Relaxed structures: ScGa4N5

In ScGa4N5, every Sc atom was replaced by Al, Y or Lu. Each began in the structure of ScGa4N5, and the atoms and the lattice relaxed within its symmetry.

ScGa4N5 (I4/m), relaxed in r2SCAN:
{"group": "I4/m", "cell": {"a": 6.711, "c": 4.369}, "sites": [["Ga", "8h", 0.0982, 0.6994, 0.5], ["N", "2b", 0, 0, 0.5], ["N", "8h", 0.1075, 0.6902, 0], ["Sc", "2a", 0, 0, 0]]}

ScGa4N5 (I4/m), relaxed in r2SCAN+D3(BJ)-ATM:
{"group": "I4/m", "cell": {"a": 6.697, "c": 4.356}, "sites": [["Ga", "8h", 0.0983, 0.6993, 0.5], ["N", "2b", 0, 0, 0.5], ["N", "8h", 0.1074, 0.6902, 0], ["Sc", "2a", 0, 0, 0]]}

AlGa4N5 (I4/m), relaxed in PBEsol:
{"group": "I4/m", "cell": {"a": 6.624, "c": 4.185}, "sites": [["Al", "2a", 0, 0, 0], ["Ga", "8h", 0.0984, 0.7004, 0.5], ["N", "2b", 0, 0, 0.5], ["N", "8h", 0.0961, 0.7055, 0]]}

YGa4N5 (I4/m), unstable to distortion according to a learned potential, relaxed in PBEsol:
{"group": "I4/m", "cell": {"a": 6.783, "c": 4.588}, "sites": [["Ga", "8h", 0.0987, 0.6999, 0.5], ["N", "2b", 0, 0, 0.5], ["N", "8h", 0.1144, 0.681, 0], ["Y", "2a", 0, 0, 0]]}

LuGa4N5 (I4/m), unstable to distortion according to a learned potential, relaxed in PBEsol:
{"group": "I4/m", "cell": {"a": 6.758, "c": 4.508}, "sites": [["Ga", "8h", 0.0983, 0.6995, 0.5], ["Lu", "2a", 0, 0, 0], ["N", "2b", 0, 0, 0.5], ["N", "8h", 0.1122, 0.6842, 0]]}

LuGa4N5 (I4/m), unstable to distortion according to a learned potential, relaxed in r2SCAN+D3(BJ)-ATM:
{"group": "I4/m", "cell": {"a": 6.752, "c": 4.5}, "sites": [["Ga", "8h", 0.0983, 0.6993, 0.5], ["Lu", "2a", 0, 0, 0], ["N", "2b", 0, 0, 0.5], ["N", "8h", 0.1123, 0.684, 0]]}

YGa4N5 (I4/m), held on the lattice of ScGa4N5, relaxed in r2SCAN:
{"group": "I4/m", "cell": {"a": 6.711, "c": 4.369}, "sites": [["Ga", "8h", 0.0998, 0.6987, 0.5], ["N", "2b", 0, 0, 0.5], ["N", "8h", 0.1139, 0.6808, 0], ["Y", "2a", 0, 0, 0]]}

YGa4N5 (I4/m), held on the lattice of ScGa4N5, relaxed in PBEsol:
{"group": "I4/m", "cell": {"a": 6.704, "c": 4.365}, "sites": [["Ga", "8h", 0.1, 0.6989, 0.5], ["N", "2b", 0, 0, 0.5], ["N", "8h", 0.1135, 0.6811, 0], ["Y", "2a", 0, 0, 0]]}
